Trigonal Sn3MoS7Se from first principles

This crystal was modelled from W3MoS7Se (P3m1; itself made from WS2 by substitution) by replacing W by Sn.

Method
Structure relaxed by PBE+D3(BJ) in our DFT code. Also run on that structure: r2SCAN+rVV10 (VASP).

Computing times, on virtual CPUs of a shared Intel Xeon (Granite Rapids) server
Method | k-points | One run
PBE+D3(BJ) (our DFT code) | 11×11×1 | 71 s on 1 CPU
r2SCAN+rVV10 (VASP) | 11×11×1 | not given
HSE06 (VASP) | 6×6×1 | not given
One run is the wall time to compute the 12-atom cell from scratch, at fixed geometry with those k-points, plus any analysis of its bands, orbitals and charges, which differs between methods.

A machine-learned potential finds that this structure, once disturbed, distorts and gains at least 171 meV per atom. The density of states is a broadened average over interpolated bands, and can be 20% or more from the value at the Fermi level itself. The formation energy's elemental references include the S8 molecule.

Structure
The crystal is trigonal, P3m1 (No. 156), with a = 3.493 Å, c = 23.918 Å. Its sites are S 1a (0, 0, 0.3152), 1a (0, 0, 0.4375), 1b (1/3, 2/3, 0.1995), 1a (0, 0, 0.8054), 1b (1/3, 2/3, 0.5529), 1a (0, 0, 0.9417), 1b (1/3, 2/3, 0.6889); Se 1b (1/3, 2/3, 0.0564); Mo 1b (1/3, 2/3, 0.3763); Sn 1a (0, 0, 0.1321), 1a (0, 0, 0.6211), 1b (1/3, 2/3, 0.8732).

Properties
Property | Method and value
Formation energy (eV/atom) | PBE+D3(BJ) gives −0.341
Volume per atom (Å³) | PBE+D3(BJ) gives 21.07
Density of states within 0.4 eV of E_F (states/eV per atom) | PBE+D3(BJ) gives 0.19, r2SCAN+rVV10 gives 0.14
Highest phonon at Γ (cm⁻¹) | PBE+D3(BJ) gives 386

It has no band gap in PBE+D3(BJ), and the states at the Fermi level are mainly S p, Se p and Mo d.

Stability
At 0 K, PBE+D3(BJ) finds it unstable, with imaginary vibration at the zone centre (down to 65i cm⁻¹).